Relaxed structures: AgCu

A uniaxial stress strained AgCu along [110]. Positive strain is tensile. The atoms and the rest of the lattice relaxed, so that the only stress is the imposed one.

AgCu (P4/mmm), unstable to distortion according to a learned potential, relaxed in LDA (GPAW):
{"group": "P4/mmm", "cell": {"a": 2.72, "c": 3.668}, "sites": [["Ag", "1d", 0.5, 0.5, 0.5], ["Cu", "1a", 0, 0, 0]]}

AgCu (P4/mmm), unstable to distortion according to a learned potential, relaxed in OFR2 (VASP):
{"group": "P4/mmm", "cell": {"a": 2.749, "c": 3.736}, "sites": [["Ag", "1d", 0.5, 0.5, 0.5], ["Cu", "1a", 0, 0, 0]]}

AgCu (P4/mmm), -0.75% uniaxial strain along [110], relaxed in r2SCAN (VASP):
{"group": "Cmmm", "cell": {"a": 3.894, "b": 3.937, "c": 3.763}, "sites": [["Ag", "2c", 0, 0.5, 0.5], ["Cu", "2a", 0, 0, 0]]}

AgCu (P4/mmm), -0.75% uniaxial strain along [110], relaxed in PBEsol (VASP):
{"group": "Cmmm", "cell": {"a": 3.857, "b": 3.901, "c": 3.734}, "sites": [["Ag", "2c", 0, 0.5, 0.5], ["Cu", "2a", 0, 0, 0]]}

AgCu (P4/mmm), -0.75% uniaxial strain along [110], relaxed in OFR2 (VASP):
{"group": "Cmmm", "cell": {"a": 3.859, "b": 3.902, "c": 3.747}, "sites": [["Ag", "2c", 0, 0.5, 0.5], ["Cu", "2a", 0, 0, 0]]}

AgCu (P4/mmm), -1.5% uniaxial strain along [110], relaxed in r2SCAN (VASP):
{"group": "Cmmm", "cell": {"a": 3.864, "b": 3.951, "c": 3.772}, "sites": [["Ag", "2c", 0, 0.5, 0.5], ["Cu", "2a", 0, 0, 0]]}

AgCu (P4/mmm), -1.5% uniaxial strain along [110], relaxed in PBEsol (VASP):
{"group": "Cmmm", "cell": {"a": 3.827, "b": 3.911, "c": 3.749}, "sites": [["Ag", "2c", 0, 0.5, 0.5], ["Cu", "2a", 0, 0, 0]]}

AgCu (P4/mmm), -1.5% uniaxial strain along [110], relaxed in OFR2 (VASP):
{"group": "Cmmm", "cell": {"a": 3.83, "b": 3.912, "c": 3.761}, "sites": [["Ag", "2c", 0, 0.5, 0.5], ["Cu", "2a", 0, 0, 0]]}

AgCu (P4/mmm), -2.25% uniaxial strain along [110], relaxed in r2SCAN (VASP):
{"group": "Cmmm", "cell": {"a": 3.835, "b": 3.96, "c": 3.788}, "sites": [["Ag", "2c", 0, 0.5, 0.5], ["Cu", "2a", 0, 0, 0]]}

AgCu (P4/mmm), -2.25% uniaxial strain along [110], relaxed in PBEsol (VASP):
{"group": "Cmmm", "cell": {"a": 3.798, "b": 3.918, "c": 3.766}, "sites": [["Ag", "2c", 0, 0.5, 0.5], ["Cu", "2a", 0, 0, 0]]}

AgCu (P4/mmm), -2.25% uniaxial strain along [110], relaxed in LDA (GPAW):
{"group": "Cmmm", "cell": {"a": 3.759, "b": 3.882, "c": 3.708}, "sites": [["Ag", "2c", 0, 0.5, 0.5], ["Cu", "2a", 0, 0, 0]]}

AgCu (P4/mmm), -2.25% uniaxial strain along [110], relaxed in OFR2 (VASP):
{"group": "Cmmm", "cell": {"a": 3.801, "b": 3.921, "c": 3.777}, "sites": [["Ag", "2c", 0, 0.5, 0.5], ["Cu", "2a", 0, 0, 0]]}

AgCu (P4/mmm), -2.25% uniaxial strain along [110], other dimensions held, relaxed in r2SCAN (VASP):
{"group": "Cmmm", "cell": {"a": 3.835, "b": 3.923, "c": 3.754}, "sites": [["Ag", "2c", 0, 0.5, 0.5], ["Cu", "2a", 0, 0, 0]]}

AgCu (P4/mmm), -2.25% uniaxial strain along [110], other dimensions held, relaxed in PBEsol (VASP):
{"group": "Cmmm", "cell": {"a": 3.798, "b": 3.886, "c": 3.725}, "sites": [["Ag", "2c", 0, 0.5, 0.5], ["Cu", "2a", 0, 0, 0]]}

AgCu (P4/mmm), -2.25% uniaxial strain along [110], other dimensions held, relaxed in OFR2 (VASP):
{"group": "Cmmm", "cell": {"a": 3.801, "b": 3.888, "c": 3.736}, "sites": [["Ag", "2c", 0, 0.5, 0.5], ["Cu", "2a", 0, 0, 0]]}
